Relaxed structures: UMn4P2

Films of UMn4P2 with (100) faces were cut to different thicknesses. Each has the bulk's composition, and bare surfaces. The in-plane lattice was held at the bulk's, and all atoms relaxed.

UMn4P2 (P42/mnm), relaxed in r2SCAN:
{"group": "P4_2/mnm", "cell": {"a": 6.98, "c": 3.611}, "sites": [["Mn", "8i", 0.0824, 0.3461, 0.5], ["P", "4f", 0.219, 0.781, 0.5], ["U", "2a", 0, 0, 0]]}

The (100) surface of UMn4P2 (P42/mnm), 3.5 Å film, spin-polarized, relaxed in PBEsol (doubtful):
7
Lattice="6.9641 0 0 0 3.5746 0 0 0 16.0535" pbc="T T F"
P 5.11 0 6.712
Mn 1.023 0 7.141
Mn 6.334 1.787 7.179
U 3.482 1.787 8.027
Mn 5.941 0 8.913
Mn 0.63 1.787 8.874
P 1.854 0 9.342

The (100) surface of UMn4P2 (P42/mnm), 3.5 Å film, spin-polarized, relaxed in LDA (doubtful):
7
Lattice="6.9218 0 0 0 3.5445 0 0 0 16.0535" pbc="T T F"
P 5.095 0 6.715
Mn 1.011 0 7.192
Mn 6.337 1.772 7.165
U 3.461 1.772 8.027
Mn 5.911 0 8.861
Mn 0.585 1.772 8.889
P 1.827 0 9.339

The (100) surface of UMn4P2 (P42/mnm), 3.5 Å film, spin-polarized, relaxed in r2SCAN (doubtful):
7
Lattice="6.9804 0 0 0 3.6095 0 0 0 16.0535" pbc="T T F"
P 4.805 0 6.43
Mn 6.335 1.805 6.63
Mn 1.141 0 7.4
U 3.49 1.805 8.027
Mn 5.839 0 8.654
Mn 0.645 1.805 9.423
P 2.176 0 9.623

The (100) surface of UMn4P2 (P42/mnm), 7.0 Å film, spin-polarized, relaxed in PBEsol (doubtful):
14
Lattice="6.9641 0 0 0 3.5746 0 0 0 19.5353" pbc="T T F"
P 5.02 0 6.573
Mn 6.421 1.787 7.047
Mn 1.064 0 7.498
U 3.382 1.787 7.924
Mn 5.931 0 8.63
Mn 0.602 1.787 9.167
P 1.954 0 9.603
P 5.436 1.787 9.932
Mn 4.084 0 10.369
Mn 2.449 1.787 10.906
U 6.864 0 11.611
Mn 4.547 1.787 12.038
Mn 2.939 0 12.489
P 1.538 1.787 12.962

The (100) surface of UMn4P2 (P42/mnm), 10.4 Å film, relaxed in PBEsol (doubtful):
21
Lattice="6.9641 0 0 0 3.5746 0 0 0 23.0172" pbc="T T F"
P 5.254 0 6.618
Mn 6.545 1.787 7.195
Mn 0.915 0 7.425
U 3.488 1.787 7.88
Mn 5.935 0 8.743
Mn 0.559 1.787 9.209
P 1.956 0 9.464
P 5.338 1.787 10.023
Mn 3.984 0 10.429
Mn 2.435 1.787 10.891
U 0 0 11.509
Mn 4.53 1.787 12.127
Mn 2.98 0 12.588
P 1.626 1.787 12.995
P 5.008 0 13.553
Mn 6.405 1.787 13.809
Mn 1.029 0 14.274
U 3.476 1.787 15.137
Mn 6.049 0 15.593
Mn 0.419 1.787 15.823
P 1.71 0 16.399

The (100) surface of UMn4P2 (P42/mnm), 10.4 Å film, relaxed in LDA (doubtful):
21
Lattice="6.9218 0 0 0 3.5445 0 0 0 23.0172" pbc="T T F"
P 5.239 0 6.652
Mn 6.525 1.772 7.226
Mn 0.91 0 7.459
U 3.462 1.772 7.891
Mn 5.904 0 8.764
Mn 0.552 1.772 9.233
P 1.946 0 9.477
P 5.295 1.772 10.028
Mn 3.954 0 10.438
Mn 2.423 1.772 10.895
U 0 0 11.509
Mn 4.499 1.772 12.123
Mn 2.968 0 12.579
P 1.627 1.772 12.989
P 4.976 0 13.54
Mn 6.37 1.772 13.784
Mn 1.018 0 14.253
U 3.459 1.772 15.126
Mn 6.012 0 15.558
Mn 0.397 1.772 15.792
P 1.683 0 16.365

The (100) surface of UMn4P2 (P42/mnm), 10.4 Å film, relaxed in r2SCAN (doubtful):
21
Lattice="6.9804 0 0 0 3.6095 0 0 0 23.0172" pbc="T T F"
P 5.31 0 6.526
Mn 6.482 1.805 7.223
Mn 0.775 0 7.411
U 3.519 1.805 7.809
Mn 5.817 0 8.729
Mn 0.515 1.805 9.247
P 1.928 0 9.382
P 5.31 1.805 10.05
Mn 3.917 0 10.428
Mn 2.464 1.805 10.847
U 0 0 11.509
Mn 4.517 1.805 12.17
Mn 3.063 0 12.589
P 1.67 1.805 12.968
P 5.052 0 13.635
Mn 6.465 1.805 13.77
Mn 1.163 0 14.288
U 3.462 1.805 15.208
Mn 6.205 0 15.606
Mn 0.498 1.805 15.794
P 1.671 0 16.492
